Relaxed structures: SnSi5C6

In SnSi5C6, one Sn atom in 6 was replaced by Ga or Bi. All runs used one cell of 72 atoms, in which the atoms and the lattice relaxed.

SnSi5C6 (Pmm2), relaxed in r2SCAN+SOC:
{"group": "Pmm2", "cell": {"a": 3.153, "b": 9.506, "c": 4.464}, "sites": [["C", "1a", 0, 0, 0.937], ["C", "1d", 0.5, 0.5, 0.507], ["C", "2g", 0, 0.337, 0.0088], ["C", "2h", 0.5, 0.1872, 0.5154], ["Si", "1b", 0, 0.5, 0.7542], ["Si", "2g", 0, 0.1768, 0.7481], ["Si", "2h", 0.5, 0.3405, 0.2544], ["Sn", "1c", 0.5, 0, 0.2484]]}

Ga substituting for Sn in SnSi5C6 (Pmm2), 1 in 6, relaxed in r2SCAN:
{"group": "Pmm2", "cell": {"a": 9.394, "b": 9.489, "c": 8.937}, "sites": [["C", "1b", 0, 0.5, 0.2528], ["C", "1b", 0, 0.5, 0.7531], ["C", "1c", 0.5, 0, 0.4681], ["C", "1c", 0.5, 0, 0.9696], ["C", "2e", 0.1583, 0, 0.9724], ["C", "2e", 0.1668, 0, 0.4682], ["C", "2f", 0.333, 0.5, 0.7529], ["C", "2f", 0.3334, 0.5, 0.2535], ["C", "2g", 0, 0.1799, 0.2515], ["C", "2g", 0, 0.1876, 0.7571], ["C", "2h", 0.5, 0.3366, 0.5047], ["C", "2h", 0.5, 0.3374, 0.0043], ["C", "4i", 0.1662, 0.3364, 0.5033], ["C", "4i", 0.1666, 0.3373, 0.0043], ["C", "4i", 0.3326, 0.1867, 0.7586], ["C", "4i", 0.3332, 0.1873, 0.2574], ["Ga", "1a", 0, 0, 0.127], ["Si", "1d", 0.5, 0.5, 0.3773], ["Si", "1d", 0.5, 0.5, 0.8764], ["Si", "2f", 0.1661, 0.5, 0.3767], ["Si", "2f", 0.1664, 0.5, 0.8772], ["Si", "2g", 0, 0.3379, 0.1278], ["Si", "2g", 0, 0.3407, 0.6265], ["Si", "2h", 0.5, 0.1773, 0.374], ["Si", "2h", 0.5, 0.1776, 0.8748], ["Si", "4i", 0.164, 0.176, 0.3715], ["Si", "4i", 0.1648, 0.1763, 0.8766], ["Si", "4i", 0.3325, 0.3402, 0.627], ["Si", "4i", 0.333, 0.3408, 0.1271], ["Sn", "1a", 0, 0, 0.6256], ["Sn", "2e", 0.3288, 0, 0.1264], ["Sn", "2e", 0.333, 0, 0.6257]]}

Ga substituting for Sn in SnSi5C6 (Pmm2), 1 in 6, relaxed in PBEsol:
{"group": "Pmm2", "cell": {"a": 9.388, "b": 9.486, "c": 8.93}, "sites": [["C", "1b", 0, 0.5, 0.2528], ["C", "1b", 0, 0.5, 0.7531], ["C", "1c", 0.5, 0, 0.4681], ["C", "1c", 0.5, 0, 0.9696], ["C", "2e", 0.1581, 0, 0.9726], ["C", "2e", 0.1668, 0, 0.4682], ["C", "2f", 0.3329, 0.5, 0.753], ["C", "2f", 0.3334, 0.5, 0.2537], ["C", "2g", 0, 0.1797, 0.2512], ["C", "2g", 0, 0.1876, 0.757], ["C", "2h", 0.5, 0.3367, 0.5047], ["C", "2h", 0.5, 0.3375, 0.0042], ["C", "4i", 0.1662, 0.3365, 0.5031], ["C", "4i", 0.1666, 0.3375, 0.0042], ["C", "4i", 0.3326, 0.1867, 0.7587], ["C", "4i", 0.3332, 0.1872, 0.2573], ["Ga", "1a", 0, 0, 0.1273], ["Si", "1d", 0.5, 0.5, 0.3773], ["Si", "1d", 0.5, 0.5, 0.8762], ["Si", "2f", 0.1662, 0.5, 0.3765], ["Si", "2f", 0.1664, 0.5, 0.8771], ["Si", "2g", 0, 0.3381, 0.1276], ["Si", "2g", 0, 0.3409, 0.6263], ["Si", "2h", 0.5, 0.1774, 0.3742], ["Si", "2h", 0.5, 0.1777, 0.875], ["Si", "4i", 0.164, 0.1762, 0.3716], ["Si", "4i", 0.1648, 0.1763, 0.8768], ["Si", "4i", 0.3325, 0.3403, 0.6268], ["Si", "4i", 0.3331, 0.3409, 0.1268], ["Sn", "1a", 0, 0, 0.626], ["Sn", "2e", 0.3288, 0, 0.1265], ["Sn", "2e", 0.333, 0, 0.6261]]}

Ga substituting for Sn in SnSi5C6 (Pmm2), 1 in 6, relaxed in r2SCAN+SOC:
{"group": "Pmm2", "cell": {"a": 9.393, "b": 9.488, "c": 8.937}, "sites": [["C", "1b", 0, 0.5, 0.2528], ["C", "1b", 0, 0.5, 0.753], ["C", "1c", 0.5, 0, 0.4681], ["C", "1c", 0.5, 0, 0.9696], ["C", "2e", 0.1583, 0, 0.9724], ["C", "2e", 0.1668, 0, 0.4682], ["C", "2f", 0.333, 0.5, 0.7529], ["C", "2f", 0.3334, 0.5, 0.2535], ["C", "2g", 0, 0.1799, 0.2515], ["C", "2g", 0, 0.1876, 0.7571], ["C", "2h", 0.5, 0.3366, 0.5047], ["C", "2h", 0.5, 0.3374, 0.0043], ["C", "4i", 0.1662, 0.3364, 0.5033], ["C", "4i", 0.1666, 0.3373, 0.0043], ["C", "4i", 0.3326, 0.1867, 0.7586], ["C", "4i", 0.3332, 0.1873, 0.2574], ["Ga", "1a", 0, 0, 0.127], ["Si", "1d", 0.5, 0.5, 0.3773], ["Si", "1d", 0.5, 0.5, 0.8764], ["Si", "2f", 0.1661, 0.5, 0.3767], ["Si", "2f", 0.1664, 0.5, 0.8772], ["Si", "2g", 0, 0.3379, 0.1278], ["Si", "2g", 0, 0.3407, 0.6265], ["Si", "2h", 0.5, 0.1772, 0.374], ["Si", "2h", 0.5, 0.1776, 0.8748], ["Si", "4i", 0.164, 0.176, 0.3715], ["Si", "4i", 0.1648, 0.1763, 0.8766], ["Si", "4i", 0.3325, 0.3401, 0.627], ["Si", "4i", 0.333, 0.3408, 0.127], ["Sn", "1a", 0, 0, 0.6256], ["Sn", "2e", 0.3288, 0, 0.1264], ["Sn", "2e", 0.333, 0, 0.6257]]}

Bi substituting for Sn in SnSi5C6 (Pmm2), 1 in 6, relaxed in r2SCAN:
{"group": "Pmm2", "cell": {"a": 9.469, "b": 9.54, "c": 8.923}, "sites": [["Bi", "1a", 0, 0, 0.1275], ["C", "1b", 0, 0.5, 0.254], ["C", "1b", 0, 0.5, 0.7535], ["C", "1c", 0.5, 0, 0.4681], ["C", "1c", 0.5, 0, 0.9677], ["C", "2e", 0.1662, 0, 0.4672], ["C", "2e", 0.17, 0, 0.9645], ["C", "2f", 0.3332, 0.5, 0.2534], ["C", "2f", 0.3337, 0.5, 0.7537], ["C", "2g", 0, 0.1878, 0.7571], ["C", "2g", 0, 0.1959, 0.2619], ["C", "2h", 0.5, 0.3371, 0.0046], ["C", "2h", 0.5, 0.3372, 0.5044], ["C", "4i", 0.1667, 0.3373, 0.0043], ["C", "4i", 0.167, 0.3377, 0.5054], ["C", "4i", 0.3333, 0.1878, 0.2573], ["C", "4i", 0.3337, 0.1876, 0.7572], ["Si", "1d", 0.5, 0.5, 0.377], ["Si", "1d", 0.5, 0.5, 0.8775], ["Si", "2f", 0.1669, 0.5, 0.8766], ["Si", "2f", 0.1669, 0.5, 0.3773], ["Si", "2g", 0, 0.3412, 0.6272], ["Si", "2g", 0, 0.3435, 0.1256], ["Si", "2h", 0.5, 0.1771, 0.3743], ["Si", "2h", 0.5, 0.1773, 0.8741], ["Si", "4i", 0.167, 0.1791, 0.8722], ["Si", "4i", 0.1687, 0.1785, 0.3761], ["Si", "4i", 0.3335, 0.341, 0.1271], ["Si", "4i", 0.3338, 0.3412, 0.6274], ["Sn", "1a", 0, 0, 0.6244], ["Sn", "2e", 0.3332, 0, 0.6242], ["Sn", "2e", 0.3351, 0, 0.1253]]}

Bi substituting for Sn in SnSi5C6 (Pmm2), 1 in 6, relaxed in PBEsol:
{"group": "Pmm2", "cell": {"a": 9.467, "b": 9.536, "c": 8.91}, "sites": [["Bi", "1a", 0, 0, 0.1276], ["C", "1b", 0, 0.5, 0.2542], ["C", "1b", 0, 0.5, 0.7537], ["C", "1c", 0.5, 0, 0.4681], ["C", "1c", 0.5, 0, 0.9677], ["C", "2e", 0.1662, 0, 0.4672], ["C", "2e", 0.1701, 0, 0.9648], ["C", "2f", 0.3333, 0.5, 0.2536], ["C", "2f", 0.3336, 0.5, 0.7538], ["C", "2g", 0, 0.1877, 0.7571], ["C", "2g", 0, 0.1954, 0.2617], ["C", "2h", 0.5, 0.3372, 0.0046], ["C", "2h", 0.5, 0.3373, 0.5044], ["C", "4i", 0.1668, 0.3374, 0.0043], ["C", "4i", 0.167, 0.3378, 0.5053], ["C", "4i", 0.3333, 0.1877, 0.2572], ["C", "4i", 0.3336, 0.1875, 0.7571], ["Si", "1d", 0.5, 0.5, 0.3769], ["Si", "1d", 0.5, 0.5, 0.8773], ["Si", "2f", 0.1669, 0.5, 0.8764], ["Si", "2f", 0.167, 0.5, 0.3771], ["Si", "2g", 0, 0.3413, 0.627], ["Si", "2g", 0, 0.3436, 0.1252], ["Si", "2h", 0.5, 0.1773, 0.3744], ["Si", "2h", 0.5, 0.1775, 0.8742], ["Si", "4i", 0.167, 0.1793, 0.8724], ["Si", "4i", 0.1688, 0.1785, 0.3763], ["Si", "4i", 0.3335, 0.3412, 0.1268], ["Si", "4i", 0.3338, 0.3413, 0.6271], ["Sn", "1a", 0, 0, 0.6247], ["Sn", "2e", 0.3332, 0, 0.6245], ["Sn", "2e", 0.3352, 0, 0.1257]]}

Bi substituting for Sn in SnSi5C6 (Pmm2), 1 in 6, relaxed in r2SCAN+SOC:
{"group": "Pmm2", "cell": {"a": 9.468, "b": 9.539, "c": 8.922}, "sites": [["Bi", "1a", 0, 0, 0.1273], ["C", "1b", 0, 0.5, 0.254], ["C", "1b", 0, 0.5, 0.7535], ["C", "1c", 0.5, 0, 0.4682], ["C", "1c", 0.5, 0, 0.9677], ["C", "2e", 0.1662, 0, 0.4673], ["C", "2e", 0.1701, 0, 0.9645], ["C", "2f", 0.3332, 0.5, 0.2534], ["C", "2f", 0.3336, 0.5, 0.7537], ["C", "2g", 0, 0.1877, 0.7571], ["C", "2g", 0, 0.1959, 0.2619], ["C", "2h", 0.5, 0.3371, 0.0046], ["C", "2h", 0.5, 0.3372, 0.5044], ["C", "4i", 0.1667, 0.3373, 0.0043], ["C", "4i", 0.167, 0.3377, 0.5054], ["C", "4i", 0.3333, 0.1877, 0.2572], ["C", "4i", 0.3336, 0.1875, 0.7572], ["Si", "1d", 0.5, 0.5, 0.377], ["Si", "1d", 0.5, 0.5, 0.8775], ["Si", "2f", 0.1669, 0.5, 0.8766], ["Si", "2f", 0.1669, 0.5, 0.3773], ["Si", "2g", 0, 0.3412, 0.6272], ["Si", "2g", 0, 0.3435, 0.1256], ["Si", "2h", 0.5, 0.1771, 0.3743], ["Si", "2h", 0.5, 0.1773, 0.8741], ["Si", "4i", 0.167, 0.1792, 0.8722], ["Si", "4i", 0.1688, 0.1784, 0.3761], ["Si", "4i", 0.3335, 0.341, 0.1271], ["Si", "4i", 0.3338, 0.3412, 0.6274], ["Sn", "1a", 0, 0, 0.6244], ["Sn", "2e", 0.3332, 0, 0.6242], ["Sn", "2e", 0.3351, 0, 0.1253]]}
